Relaxed structures: InGaSb2

In InGaSb2, one In atom in 9 was replaced by Ti or Sn. All runs used one cell of 36 atoms, in which the atoms and the lattice relaxed.

Ti substituting for In in InGaSb2 (P3m1), 1 in 9, spin-polarized, relaxed in PBE (VASP):
{"group": "R3m", "cell": {"a": 13.554, "c": 22.436}, "sites": [["Ga", "9b", 0.1105, 0.2209, 0.3892], ["Ga", "9b", 0.1109, 0.5555, 0.7228], ["Ga", "9b", 0.111, 0.222, 0.7222], ["In", "3a", 0, 0, 0.2208], ["In", "3a", 0, 0, 0.8879], ["In", "18c", 0.0002, 0.3326, 0.5544], ["Sb", "3a", 0, 0, 0.0931], ["Sb", "3a", 0, 0, 0.4309], ["Sb", "3a", 0, 0, 0.7602], ["Sb", "9b", 0.1057, 0.2114, 0.6008], ["Sb", "9b", 0.111, 0.2219, 0.9356], ["Sb", "9b", 0.1111, 0.5556, 0.9356], ["Sb", "18c", 0, 0.3337, 0.093], ["Ti", "3a", 0, 0, 0.5541]]}

Sn substituting for In in InGaSb2 (P3m1), 1 in 9, relaxed in PBE (VASP):
{"group": "R3m", "cell": {"a": 13.664, "c": 22.371}, "sites": [["Ga", "9b", 0.109, 0.5545, 0.0572], ["Ga", "9b", 0.1108, 0.2215, 0.0557], ["Ga", "9b", 0.1109, 0.2218, 0.7238], ["In", "3a", 0, 0, 0.2213], ["In", "3a", 0, 0, 0.8878], ["In", "18c", 0.0023, 0.3353, 0.8877], ["Sb", "3a", 0, 0, 0.0927], ["Sb", "3a", 0, 0, 0.4247], ["Sb", "3a", 0, 0, 0.7593], ["Sb", "9b", 0.1077, 0.5538, 0.2685], ["Sb", "9b", 0.1106, 0.2212, 0.2692], ["Sb", "9b", 0.1108, 0.2216, 0.9346], ["Sb", "18c", 0.0001, 0.3327, 0.0926], ["Sn", "3a", 0, 0, 0.5558]]}
